Relaxed structures: PtNiSi2

Films of PtNiSi2 with (010) faces were cut to different thicknesses. Each has the bulk's composition, and bare surfaces. Indices refer to the conventional cell of the ordered crystal (Pmc21). The in-plane lattice was held at the bulk's, and all atoms relaxed.

PtNiSi2 (Pmc21), relaxed in LDA:
{"group": "Pmc2_1", "cell": {"a": 3.42, "b": 5.736, "c": 5.325}, "sites": [["Ni", "2a", 0, 0.0529, 0.494], ["Pt", "2b", 0.5, 0.4303, 0.5001], ["Si", "2a", 0, 0.3111, 0.8245], ["Si", "2b", 0.5, 0.1433, 0.1815]]}

The (010) surface of PtNiSi2 (Pmc21), 22.9 Å film, relaxed in LDA:
32
Lattice="5.3254 0 0 0 3.4192 0 0 0 35.1316" pbc="T T F"
Pt 0.229 1.71 6.756
Si 1.758 0 7.135
Si 3.587 1.71 8.009
Ni 5.272 0 8.692
Ni 2.634 0 9.254
Si 0.983 1.71 9.754
Si 4.367 0 10.741
Pt 2.645 1.71 11.438
Pt 5.305 1.71 12.222
Si 1.704 0 12.911
Si 3.609 1.71 13.87
Ni 5.271 0 14.392
Ni 2.611 0 15.002
Si 0.948 1.71 15.516
Si 4.367 0 16.482
Pt 2.64 1.71 17.167
Pt 5.302 1.71 17.965
Si 1.704 0 18.649
Si 3.61 1.71 19.616
Ni 5.274 0 20.129
Ni 2.608 0 20.74
Si 0.946 1.71 21.261
Si 4.367 0 22.22
Pt 2.643 1.71 22.91
Pt 5.308 1.71 23.694
Si 1.705 0 24.391
Si 3.646 1.71 25.378
Ni 5.297 0 25.877
Ni 2.609 0 26.44
Si 0.924 1.71 27.123
Si 4.421 0 27.997
Pt 2.891 1.71 28.376
